Relaxed structures: NbS2H

A second layer was laid on a sheet of NbS2H, in different stackings. The atoms and the in-plane lattice relaxed, and the threefold axis kept the layers from sliding.

A sheet of NbS2H, relaxed in HSE06+D3 (VASP):
4
Lattice="-1.6494 -2.8569 0 3.2989 0 0 0 0 16.2852" pbc="T T F"
S 1.649 -0.952 6.52
H 0 -1.905 8.142
Nb 0 0 8.142
S 1.649 -0.952 9.764

A sheet of NbS2H, relaxed in rev-vdW-DF2 (VASP):
4
Lattice="-1.6606 -2.8763 0 3.3213 0 0 0 0 16.2852" pbc="T T F"
S 1.661 -0.959 6.499
H 0 -1.918 8.142
Nb 0 0 8.142
S 1.661 -0.959 9.785

A sheet of NbS2H, relaxed in r2SCAN+D3(BJ) (VASP):
4
Lattice="-1.6616 -2.8779 0 3.3232 0 0 0 0 16.2852" pbc="T T F"
S 1.662 -0.959 6.51
H 0 -1.919 8.142
Nb 0 0 8.142
S 1.662 -0.959 9.775

A sheet of NbS2H, two layers, parallel, S over H, relaxed in HSE06+D3 (VASP):
8
Lattice="-1.6489 -2.856 0 3.2978 0 0 0 0 22.5249" pbc="T T F"
S 0 -1.904 6.465
Nb 1.649 -0.952 8.087
H 0 0 8.084
S 0 -1.904 9.706
S 0 0 12.82
Nb 0 -1.904 14.44
H 1.649 -0.952 14.437
S 0 0 16.061

A sheet of NbS2H, two layers, parallel, S over H, relaxed in rev-vdW-DF2 (VASP):
8
Lattice="-1.6615 -2.8778 0 3.3229 0 0 0 0 22.5249" pbc="T T F"
S 0 -1.919 6.488
Nb 1.661 -0.959 8.131
H 0 0 8.128
S 0 -1.919 9.773
S 0 0 12.752
Nb 0 -1.919 14.396
H 1.661 -0.959 14.393
S 0 0 16.038

A sheet of NbS2H, two layers, parallel, S over H, relaxed in r2SCAN+D3(BJ) (VASP):
8
Lattice="-1.6611 -2.8771 0 3.3222 0 0 0 0 22.5249" pbc="T T F"
S 0 -1.918 6.49
Nb 1.661 -0.959 8.123
H 0 0 8.121
S 0 -1.918 9.753
S 0 0 12.772
Nb 0 -1.918 14.404
H 1.661 -0.959 14.402
S 0 0 16.036

A sheet of NbS2H, two layers, parallel, S over S, relaxed in HSE06+D3 (VASP):
8
Lattice="-1.6486 -2.8554 0 3.2971 0 0 0 0 23.2249" pbc="T T F"
S 0 -1.904 6.552
Nb 1.649 -0.952 8.174
H 0 0 8.175
S 0 -1.904 9.795
S 0 -1.904 13.43
Nb 1.649 -0.952 15.05
H 0 0 15.05
S 0 -1.904 16.673

A sheet of NbS2H, two layers, parallel, S over S, relaxed in rev-vdW-DF2 (VASP):
8
Lattice="-1.6607 -2.8764 0 3.3214 0 0 0 0 23.2249" pbc="T T F"
S 0 -1.918 6.543
Nb 1.661 -0.959 8.186
H 0 0 8.187
S 0 -1.918 9.83
S 0 -1.918 13.395
Nb 1.661 -0.959 15.039
H 0 0 15.038
S 0 -1.918 16.682

A sheet of NbS2H, two layers, parallel, S over S, relaxed in r2SCAN+D3(BJ) (VASP):
8
Lattice="-1.6606 -2.8763 0 3.3213 0 0 0 0 23.2249" pbc="T T F"
S 0 -1.918 6.557
Nb 1.661 -0.959 8.19
H 0 0 8.191
S 0 -1.918 9.821
S 0 -1.918 13.403
Nb 1.661 -0.959 15.035
H 0 0 15.034
S 0 -1.918 16.668

A sheet of NbS2H, two layers, turned 180°, S over Nb, relaxed in HSE06+D3 (VASP):
8
Lattice="-1.6488 -2.8558 0 3.2976 0 0 0 0 22.5249" pbc="T T F"
S 0 -1.904 6.461
Nb 1.649 -0.952 8.082
H 0 0 8.083
S 0 -1.904 9.702
S 1.649 -0.952 12.823
Nb 0 -1.904 14.443
H 0 0 14.442
S 1.649 -0.952 16.064

A sheet of NbS2H, two layers, turned 180°, S over Nb, relaxed in rev-vdW-DF2 (VASP):
8
Lattice="-1.661 -2.8769 0 3.322 0 0 0 0 22.5249" pbc="T T F"
S 0 -1.918 6.465
Nb 1.661 -0.959 8.107
H 0 0 8.109
S 0 -1.918 9.752
S 1.661 -0.959 12.773
Nb 0 -1.918 14.418
H 0 0 14.416
S 1.661 -0.959 16.06

A sheet of NbS2H, two layers, turned 180°, S over Nb, relaxed in r2SCAN+D3(BJ) (VASP):
8
Lattice="-1.6607 -2.8765 0 3.3215 0 0 0 0 22.5249" pbc="T T F"
S 0 -1.918 6.473
Nb 1.661 -0.959 8.105
H 0 0 8.106
S 0 -1.918 9.737
S 1.661 -0.959 12.788
Nb 0 -1.918 14.42
H 0 0 14.418
S 1.661 -0.959 16.052

A sheet of NbS2H, two layers, turned 180°, S over S, relaxed in HSE06+D3 (VASP):
8
Lattice="-1.6486 -2.8555 0 3.2972 0 0 0 0 23.2249" pbc="T T F"
S 0 -1.904 6.574
Nb 1.649 -0.952 8.197
H 0 0 8.197
S 0 -1.904 9.817
S 0 -1.904 13.408
H 1.649 -0.952 15.028
Nb 0 0 15.028
S 0 -1.904 16.651

A sheet of NbS2H, two layers, turned 180°, S over S, relaxed in rev-vdW-DF2 (VASP):
8
Lattice="-1.6607 -2.8764 0 3.3214 0 0 0 0 23.2249" pbc="T T F"
S 0 -1.918 6.556
Nb 1.661 -0.959 8.199
H 0 0 8.201
S 0 -1.918 9.843
S 0 -1.918 13.382
H 1.661 -0.959 15.024
Nb 0 0 15.026
S 0 -1.918 16.669

A sheet of NbS2H, two layers, turned 180°, S over S, relaxed in r2SCAN+D3(BJ) (VASP):
8
Lattice="-1.6606 -2.8763 0 3.3213 0 0 0 0 23.2249" pbc="T T F"
S 0 -1.918 6.566
Nb 1.661 -0.959 8.199
H 0 0 8.201
S 0 -1.918 9.831
S 0 -1.918 13.394
H 1.661 -0.959 15.024
Nb 0 0 15.026
S 0 -1.918 16.659
